Tetragonal Hg2PbSiAs4 from first principles

Hg2PbSiAs4 was derived from Hg2SnSiAs4 (I-4) by rearranging the Si and Hg atoms into a pattern of space group I-42m, then replacing Sn by Pb.

We optimised the atoms and lattice with plane-wave r2SCAN in VASP, keeping the symmetry. We then ran the hybrid HSE06 (VASP) on the result. For comparison we relaxed it with PBEsol (GPAW) and the machine-learned potential PET-OMat-S.

Computing times, on virtual CPUs of a shared Intel Xeon server
Method | k-points | One run
r2SCAN (VASP) | 7×7×7 | not given
r2SCAN (GPAW) | 7×7×7 | 4.5 min on 8 CPUs
PBEsol (GPAW) | 7×7×7 | 3 min on 4 CPUs
SCAN (VASP) | 7×7×7 | not given
MVS (VASP) | 7×7×7 | not given
HSE06 (VASP) | 6×6×6 | not given
PET-OMat-S | n/a | under 1 s on 1 CPU
One run is the wall time to compute the 8-atom cell from scratch, at fixed geometry with those k-points, plus any analysis of its bands, orbitals and charges, which differs between methods. HSE06 (VASP) takes its exact exchange from every second k-point along each axis.

HSE06 tends to make a metal's bands too wide and its moments too large, so a GGA is often nearer to measurement. The density of states is a broadened average over interpolated bands, and can be 20% or more from the value at the Fermi level itself.

The crystal is tetragonal (I-42m). Its primitive cell in extended XYZ format, in Å:
8
Lattice="2.995 2.995 6.0504 2.995 -2.995 6.0504 5.99 0 0" pbc="T T T"
Hg 8.985 0 9.076
Hg 2.995 0 3.025
As 7.663 -1.673 7.523
As 4.317 -1.673 4.577
As 4.317 1.673 7.523
As 7.663 1.673 4.577
Pb 5.99 0 6.05
Si 0 0 0

Property | r2SCAN | HSE06 | PBEsol | PET-OMat-S
Formation energy (eV/atom) | 0.039 | n/a | 0.087 | 0.089
Volume per atom (Å³) | 27.14 | n/a | 26.84 | 28.20
Bulk modulus (GPa) | n/a | n/a | n/a | 50
Density of states at E_F (states/eV per atom) | 0.21 | 0.10 | 0.23 | n/a

It has no band gap in r2SCAN, and the states at the Fermi level are mainly As p. It has none in HSE06 either.

At 0 K, PET-OMat-S finds a vibration that is very soft or unstable. In r2SCAN it is unstable against its elements.